Relaxed structures: Cd2SnGeAs4

Films of Cd2SnGeAs4 with (100) faces were cut to different thicknesses. Each has the bulk's composition, and bare surfaces. Indices refer to the conventional cell of the ordered crystal (I-42m). On the tetragonal axes of the simpler crystal in which Ge and Sn aren't told apart, (100) is of the type {110}. The in-plane lattice was held at the bulk's, and all atoms relaxed.

The (100) surface of Cd2SnGeAs4 (I-42m), 5.9 Å film, relaxed in r2SCAN:
16
Lattice="12.2946 0 0 0 5.9054 0 0 0 18.7328" pbc="T T F"
As 11.536 0.962 6.437
As 0.759 4.943 6.437
Sn 6.147 2.953 7.647
Ge 0 2.953 7.9
Cd 9.813 0.202 8.218
Cd 2.482 5.704 8.218
As 7.563 1.175 9.11
As 4.731 4.731 9.11
As 1.416 1.778 9.623
As 10.879 4.127 9.623
Cd 3.666 2.751 10.515
Cd 8.629 3.155 10.515
Ge 6.147 0 10.833
Sn 0 0 11.085
As 5.388 1.99 12.296
As 6.906 3.915 12.296

The (100) surface of Cd2SnGeAs4 (I-42m), 5.9 Å film, relaxed in PBEsol:
16
Lattice="12.1601 0 0 0 5.8998 0 0 0 18.7328" pbc="T T F"
As 11.386 0.944 6.439
As 0.774 4.956 6.439
Sn 6.08 2.95 7.68
Ge 0 2.95 7.862
Cd 9.742 0.204 8.286
Cd 2.418 5.696 8.286
As 7.469 1.135 9.109
As 4.691 4.764 9.109
As 1.389 1.815 9.624
As 10.771 4.085 9.624
Cd 3.662 2.746 10.447
Cd 8.498 3.154 10.447
Ge 6.08 0 10.871
Sn 0 0 11.053
As 5.306 2.006 12.293
As 6.855 3.894 12.293

The (100) surface of Cd2SnGeAs4 (I-42m), 8.8 Å film, relaxed in r2SCAN:
24
Lattice="12.2946 0 0 0 5.9054 0 0 0 21.6827" pbc="T T F"
As 11.576 1.022 6.371
As 0.719 4.883 6.371
Sn 6.147 2.953 7.713
Ge 0 2.953 7.921
Cd 9.716 0.335 8.067
Cd 2.579 5.57 8.067
As 7.543 1.331 9.279
As 4.752 4.574 9.279
As 1.564 1.672 9.404
As 10.731 4.234 9.404
Sn 0 0 10.841
Ge 6.147 0 10.841
Cd 3.374 2.953 10.841
Cd 8.921 2.953 10.841
As 10.731 1.672 12.278
As 1.564 4.234 12.278
As 4.752 1.331 12.404
As 7.543 4.574 12.404
Cd 2.579 0.335 13.616
Cd 9.716 5.57 13.616
Ge 0 2.953 13.762
Sn 6.147 2.953 13.97
As 0.719 1.022 15.312
As 11.576 4.883 15.312

The (100) surface of Cd2SnGeAs4 (I-42m), 8.8 Å film, relaxed in PBEsol:
24
Lattice="12.1601 0 0 0 5.8998 0 0 0 21.6827" pbc="T T F"
As 11.442 1.012 6.404
As 0.718 4.888 6.404
Sn 6.08 2.95 7.695
Ge 0 2.95 7.944
Cd 9.615 0.336 8.113
Cd 2.545 5.564 8.113
As 7.459 1.334 9.267
As 4.701 4.566 9.267
As 1.567 1.682 9.428
As 10.593 4.218 9.428
Sn 0 0 10.841
Ge 6.08 0 10.841
Cd 3.386 2.95 10.841
Cd 8.774 2.95 10.841
As 10.593 1.682 12.255
As 1.567 4.218 12.255
As 4.701 1.334 12.416
As 7.459 4.566 12.416
Cd 2.545 0.336 13.57
Cd 9.615 5.564 13.57
Ge 0 2.95 13.739
Sn 6.08 2.95 13.988
As 0.718 1.012 15.279
As 11.442 4.888 15.279

The (100) surface of Cd2SnGeAs4 (I-42m), 11.8 Å film, relaxed in r2SCAN:
32
Lattice="12.2946 0 0 0 5.9054 0 0 0 24.6326" pbc="T T F"
As 11.549 1.002 6.353
As 0.745 4.903 6.353
Sn 6.147 2.953 7.801
Ge 0 2.953 7.863
Cd 9.681 0.282 8.027
Cd 2.613 5.623 8.027
As 7.561 1.267 9.299
As 4.734 4.639 9.299
As 1.553 1.707 9.365
As 10.741 4.199 9.365
Sn 0 0 10.769
Cd 9.076 2.807 10.837
Cd 3.219 3.098 10.837
Ge 6.147 0 10.91
As 4.674 1.451 12.249
As 7.621 4.454 12.249
As 10.821 1.502 12.384
As 1.473 4.404 12.384
Ge 0 2.953 13.723
Cd 2.928 0.145 13.796
Cd 9.366 5.76 13.796
Sn 6.147 2.953 13.863
As 7.701 1.246 15.268
As 1.414 1.686 15.334
As 10.881 4.219 15.334
As 4.594 4.659 15.268
Cd 3.534 2.67 16.606
Cd 8.761 3.235 16.606
Sn 0 0 16.832
Ge 6.147 0 16.769
As 5.402 1.951 18.279
As 6.893 3.955 18.279

The (100) surface of Cd2SnGeAs4 (I-42m), 11.8 Å film, relaxed in PBEsol:
32
Lattice="12.1601 0 0 0 5.8998 0 0 0 24.6326" pbc="T T F"
As 11.412 0.989 6.377
As 0.748 4.911 6.377
Sn 6.08 2.95 7.822
Ge 0 2.95 7.866
Cd 9.574 0.284 8.064
Cd 2.587 5.616 8.064
As 7.471 1.253 9.311
As 4.689 4.646 9.311
As 1.557 1.718 9.366
As 10.603 4.182 9.366
Sn 0 0 10.744
Cd 8.948 2.803 10.83
Cd 3.212 3.096 10.83
Ge 6.08 0 10.952
As 4.599 1.454 12.276
As 7.561 4.445 12.276
As 10.679 1.496 12.357
As 1.481 4.404 12.357
Ge 0 2.95 13.681
Cd 2.868 0.146 13.802
Cd 9.292 5.753 13.802
Sn 6.08 2.95 13.889
As 7.637 1.232 15.266
As 1.391 1.697 15.322
As 10.769 4.203 15.322
As 4.523 4.668 15.266
Cd 3.494 2.666 16.569
Cd 8.667 3.234 16.569
Sn 0 0 16.811
Ge 6.08 0 16.767
As 5.332 1.961 18.256
As 6.828 3.939 18.256

The (100) surface of Cd2SnGeAs4 (I-42m), 14.7 Å film, relaxed in r2SCAN:
40
Lattice="12.2946 0 0 0 5.9054 0 0 0 27.5825" pbc="T T F"
As 11.559 1.01 6.342
As 0.735 4.896 6.342
Sn 6.147 2.953 7.773
Ge 0 2.953 7.874
Cd 9.702 0.3 8.026
Cd 2.593 5.605 8.026
As 7.572 1.286 9.284
As 4.723 4.619 9.284
As 1.533 1.674 9.378
As 10.762 4.231 9.378
Cd 9.083 2.841 10.817
Cd 3.211 3.064 10.817
Sn 0 0 10.853
Ge 6.147 0 10.86
As 4.675 1.413 12.228
As 7.62 4.492 12.228
As 10.794 1.57 12.396
As 1.5 4.335 12.396
Cd 3.058 0 13.791
Cd 9.236 0 13.791
Ge 0 2.953 13.791
Sn 6.147 2.953 13.791
As 1.5 1.57 15.187
As 10.794 4.335 15.187
As 7.62 1.413 15.354
As 4.675 4.492 15.354
Sn 0 0 16.73
Ge 6.147 0 16.722
Cd 3.211 2.841 16.766
Cd 9.083 3.064 16.766
As 10.762 1.674 18.204
As 1.533 4.231 18.204
As 4.723 1.286 18.298
As 7.572 4.619 18.298
Cd 2.593 0.3 19.556
Cd 9.702 5.605 19.556
Ge 0 2.953 19.709
Sn 6.147 2.953 19.81
As 0.735 1.01 21.24
As 11.559 4.896 21.24

The (100) surface of Cd2SnGeAs4 (I-42m), 14.7 Å film, relaxed in PBEsol:
40
Lattice="12.1601 0 0 0 5.8998 0 0 0 27.5825" pbc="T T F"
As 11.422 0.996 6.368
As 0.738 4.903 6.368
Sn 6.08 2.95 7.781
Ge 0 2.95 7.881
Cd 9.594 0.302 8.065
Cd 2.566 5.598 8.065
As 7.488 1.285 9.291
As 4.672 4.615 9.291
As 1.532 1.681 9.388
As 10.628 4.219 9.388
Sn 0 0 10.85
Cd 8.966 2.831 10.815
Cd 3.194 3.068 10.815
Ge 6.08 0 10.883
As 4.6 1.414 12.239
As 7.56 4.485 12.239
As 10.657 1.573 12.39
As 1.503 4.327 12.39
Cd 3.015 0 13.791
Cd 9.145 0 13.791
Ge 0 2.95 13.791
Sn 6.08 2.95 13.791
As 1.503 1.573 15.192
As 10.657 4.327 15.192
As 7.56 1.414 15.344
As 4.6 4.485 15.344
Sn 0 0 16.733
Ge 6.08 0 16.7
Cd 3.194 2.831 16.768
Cd 8.966 3.068 16.768
As 10.628 1.681 18.195
As 1.532 4.219 18.195
As 4.672 1.285 18.291
As 7.488 4.615 18.291
Cd 2.566 0.302 19.518
Cd 9.594 5.598 19.518
Ge 0 2.95 19.701
Sn 6.08 2.95 19.802
As 0.738 0.996 21.215
As 11.422 4.903 21.215
